Crystal record: EuLu3Hg2Cd2 (P-4m2)

EuLu3Hg2Cd2 was built from Eu2HgIn (Fm-3m) by replacing In by Cd, then replacing 75% of the Eu by Lu in an ordered pattern.

Method
We optimised the atoms and lattice with plane-wave PBE in VASP, keeping the symmetry. We then ran SCAN (VASP) on the result. For comparison we relaxed it with the machine-learned potential MACE-MPA-0.

Computing times, on virtual CPUs of a shared server
Method | k-points | One run
PBE (VASP) | 7×7×5 | 7.9 min on 16 CPUs
SCAN (VASP) | 7×7×5 | 48 min on 8 CPUs
MACE-MPA-0 | n/a | under 1 s on 1 CPU
One run is the wall time to compute the 8-atom cell from scratch, at fixed geometry with those k-points, plus any analysis of its bands, orbitals and charges, which differs between methods.

The density of states is a broadened average over interpolated bands, and can be 20% or more from the value at the Fermi level itself. PBE: Without U the 4f levels lie too near the Fermi level. SCAN: Without U the 4f levels lie too near the Fermi level. The spins were started parallel, and another order may lie lower. The k-mesh alone changes the proportions of a cell here by 1.1%, so axial ratios and single lattice constants are uncertain by about that much.

Structure
The crystal is tetragonal, P-4m2 (No. 115), with a = 5.241 Å, c = 7.503 Å. Its sites are Cd 2g (0, 1/2, 0.239); Lu 1b (1/2, 1/2, 0), 1d (0, 0, 1/2), 1a (0, 0, 0); Eu 1c (1/2, 1/2, 1/2); Hg 2g (1/2, 0, 0.235).

Stability
At 0 K, MACE-MPA-0 finds no imaginary vibration in a supercell of 64 atoms. Its PBE energy of mixing from Eu2HgCd and Lu2HgCd in the Fm-3m structure is +19 meV/atom.

Properties
Property | PBE | MACE-MPA-0 | SCAN
Formation energy (eV/atom) | −0.366 | −0.382 | n/a
Spin moment per atom (μB) | 0.88 | n/a | 0.90
Volume per atom (Å³) | 25.76 | 25.66 | n/a
Bulk modulus (GPa) | n/a | 55 | n/a
Density of states within 0.4 eV of E_F (states/eV per atom) | 1.24 | n/a | 0.96

It has no band gap in PBE, and the states at the Fermi level are mainly Eu f and Lu d.